Cubic Mn3Pd20P6 from first principles

The starting structure is Materials Project mp-5979.

VASP relaxed the atoms and the lattice in PBE, with PBE PAW potentials (P, Mn_pv, Pd), a 520 eV cutoff, Gaussian smearing of 0.1 eV and 4×4×4 k-points along the computed cell's own vectors. The spins are collinear and spin–orbit coupling is left out, so no moment has an orbital part. An atom's moment is the part within a sphere round it, so the atoms' moments needn't add up to the cell's. In a test, such moments on V to Ni lay typically 0.2 to 0.4 μB from measured ordered moments. In a test, a search of spin orders like the one below ended with antiparallel spins for three in four known antiferromagnets, and with parallel ones for seven in eight ferromagnets.

Computing times, on virtual CPUs of a shared Intel Xeon server
Method | k-points | Work | Runs | Total CPU time
PBE (VASP) | 4×4×4 | 1 cell of 29 atoms, relaxed | 4 | 2.3 h
A total includes any relaxation, mostly from another method's geometry, and further runs for band edges, spin states, other properties or references, whose cells and meshes can differ.

The PBE formation energy is against the pure elements, each relaxed by the same method, and has no fitted corrections. In a test on known compounds, such values lay typically 0.05 eV per atom from measured enthalpies, and over 0.18 in one case of ten. It doesn't show whether the crystal is stable against other compounds.

Net spin moment of the 29-atom cell: PBE gives 14.10 μB
Formation energy: PBE gives −0.443 eV/atom
Volume: PBE gives 15.17 Å³ per atom

In PBE the state given has parallel spins, and no gap or one of under 0.1 eV. Its spins started with sizes of 4 μB on Mn. The crystal was first relaxed from a start with parallel spins, and two other patterns of signs were then tried at that geometry. The first state is the one given. The nearest other had antiparallel spins that don't cancel, with a net moment of 4.65 μB for this cell, and lay 7 meV per atom of Mn above it. So small a difference leaves the true order open. The relaxation kept the symmetry of the atoms and their starting spins. Any distortions of under 0.02 Å were then averaged out.

The crystal is cubic, Fm-3m (No. 225), with a = 12.072 Å. These and the sites are of the conventional cell, and the computed one has 29 atoms.

Element | Site | Position | Spin moment in PBE (μB)
P | 24e | 0, 0, 0.2656 | 0.00
Mn | 8c | 1/4, 1/4, 1/4 | 4.27
Mn | 4a | 0, 0, 0 | 4.11
Pd | 32f | 0.1186, 0.1186, 0.3814 | 0.05
Pd | 48h | 0, 0.1709, 0.1709 | 0.03